Relaxed structures: V2O5

The amount of Hf in V2O5 was varied, by putting it in place of one V atom in cells of 28 and 14 atoms. In each cell the atoms and the lattice relaxed.

V2O5 (C2/c), relaxed in r2SCAN+D3(BJ)-ATM:
{"group": "C2/c", "cell": {"a": 11.832, "b": 4.636, "c": 5.319, "beta": 103.97}, "sites": [["O", "4e", 0, 0.1129, 0.25], ["O", "8f", 0.109, 0.4371, 0.9802], ["O", "8f", 0.2039, 0.069, 0.6325], ["V", "8f", 0.1412, 0.2385, 0.2399]]}

Hf substituting for V in V2O5 (C2/c), 12.5% Hf, relaxed in r2SCAN:
28
Lattice="-6.0609 -2.2817 -0.0279 1.2199 4.6539 -5.2563 1.3075 -4.695 -5.272" pbc="T T T"
O 2.205 -0.579 -9.286
V 0.451 -1.169 -9.179
O -0.334 0.221 -8.588
O -2.811 -0.237 -7.968
O 0.584 -2.111 -7.844
O -1.863 -2.58 -7.211
O -4.461 -1.76 -6.622
V -2.807 -1.196 -6.631
V -0.158 1.105 -6.589
V -0.127 -3.503 -6.543
O -1.022 -0.284 -5.972
O -1.012 -4.895 -5.916
O -3.436 0.291 -5.389
O -0.102 2.067 -5.283
O -3.473 -4.36 -5.24
O -0.039 -2.531 -5.233
O -2.448 -2.005 -4.588
O -2.462 2.615 -4.517
V -3.585 1.114 -3.952
V -3.461 -3.358 -3.924
O -5.058 -2.762 -3.93
V -0.808 -1.118 -3.943
O -1.627 0.255 -3.349
O -4.053 -0.138 -2.864
O -0.66 -2.076 -2.637
O -2.965 -2.748 -2.068
O 0.114 0.468 -1.319
Hf -4.05 -1.242 -1.202

Hf substituting for V in V2O5 (C2/c), 12.5% Hf, relaxed in PBEsol:
28
Lattice="-6.0498 -2.2781 -0.0344 1.2127 4.6447 -5.2386 1.2976 -4.6828 -5.2523" pbc="T T T"
V 0.449 -1.159 -9.163
O 2.19 -0.577 -9.249
O -0.357 0.228 -8.559
O -2.809 -0.22 -7.934
O 0.574 -2.12 -7.832
O -1.86 -2.573 -7.194
O -4.462 -1.75 -6.604
V -2.801 -1.189 -6.598
V -0.156 1.107 -6.579
V -0.143 -3.494 -6.536
O -1.028 -4.879 -5.888
O -1.034 -0.28 -5.95
O -3.428 0.272 -5.363
O -0.113 2.089 -5.276
O -3.477 -4.369 -5.218
O -0.051 -2.502 -5.231
O -2.447 -2.002 -4.582
O -2.461 2.603 -4.499
V -3.451 -3.354 -3.908
O -5.06 -2.761 -3.92
V -0.801 -1.111 -3.943
V -3.566 1.116 -3.932
O -1.64 0.258 -3.336
O -4.051 -0.129 -2.837
O -0.667 -2.091 -2.641
O -2.96 -2.742 -2.068
O 0.107 0.456 -1.317
Hf -4.051 -1.252 -1.197

Hf substituting for V in V2O5 (C2/c), 12.5% Hf, relaxed in r2SCAN+D3(BJ)-ATM:
28
Lattice="-6.05 -2.278 -0.0149 1.2303 4.6427 -5.2364 1.3127 -4.6777 -5.2481" pbc="T T T"
O 2.218 -0.559 -9.243
V 0.472 -1.158 -9.134
O -0.325 0.234 -8.55
O -2.794 -0.241 -7.937
O 0.605 -2.093 -7.795
O -1.843 -2.579 -7.178
O -4.439 -1.763 -6.582
V -2.788 -1.192 -6.597
V -0.14 1.102 -6.556
V -0.12 -3.495 -6.509
O -1.006 -4.883 -5.883
O -1.009 -0.287 -5.94
O -3.42 0.299 -5.371
O -3.465 -4.341 -5.223
O -0.029 -2.526 -5.195
O -0.085 2.06 -5.245
O -2.434 -1.995 -4.565
O -2.445 2.611 -4.489
V -3.44 -3.346 -3.904
O -5.042 -2.745 -3.897
V -0.789 -1.106 -3.918
V -3.568 1.112 -3.927
O -1.622 0.264 -3.33
O -4.046 -0.148 -2.857
O -0.65 -2.065 -2.611
O -2.955 -2.743 -2.049
O 0.111 0.45 -1.312
Hf -4.05 -1.247 -1.194

Hf substituting for V in V2O5 (C2/c), 25% Hf, spin-polarized, relaxed in r2SCAN:
14
Lattice="-0.1421 4.73 -0.0182 -1.2136 0.0187 5.3256 6.3578 -2.5438 0.1402" pbc="T T T"
O 1.286 2.631 0.066
O 2.428 0.239 0.809
O -0.421 4.257 1.275
V 4.106 1.063 1.432
V 1.124 3.604 1.413
O 3.408 2.422 2.041
O 0.781 2.319 2.617
O 4.246 0.071 2.737
O 1.864 -0.542 3.272
O 5.301 -1.988 4.104
V 3.706 -1.357 4.076
Hf 0.854 1.075 4.245
O 2.663 1.985 4.696
O 3.667 -0.346 5.35

Hf substituting for V in V2O5 (C2/c), 25% Hf, spin-polarized, relaxed in PBEsol:
14
Lattice="-0.136 4.7284 -0.011 -1.209 0.0253 5.3046 6.3232 -2.5356 0.1341" pbc="T T T"
O 1.294 2.617 0.069
O 2.418 0.238 0.811
V 4.09 1.084 1.417
O 5.904 1.709 1.415
V 1.138 3.59 1.417
O 3.377 2.441 2.037
O 0.781 2.306 2.606
O 4.217 0.079 2.725
O 1.876 -0.532 3.263
O 5.267 -1.965 4.079
V 3.668 -1.326 4.051
Hf 0.858 1.054 4.215
O 2.642 2.007 4.693
O 3.639 -0.311 5.331

Hf substituting for V in V2O5 (C2/c), 25% Hf, spin-polarized, relaxed in r2SCAN+D3(BJ)-ATM:
14
Lattice="-0.1383 4.7114 -0.017 -1.2198 0.0188 5.3083 6.341 -2.5293 0.1284" pbc="T T T"
O 1.279 2.627 0.047
O 2.424 0.242 0.805
O -0.419 4.254 1.276
V 4.099 1.07 1.422
V 1.125 3.591 1.4
O 3.389 2.428 2.025
O 0.775 2.301 2.593
O 4.236 0.082 2.731
O 1.859 -0.544 3.26
O 5.279 -1.992 4.08
V 3.688 -1.349 4.059
Hf 0.842 1.066 4.221
O 2.65 1.975 4.68
O 3.655 -0.345 5.338
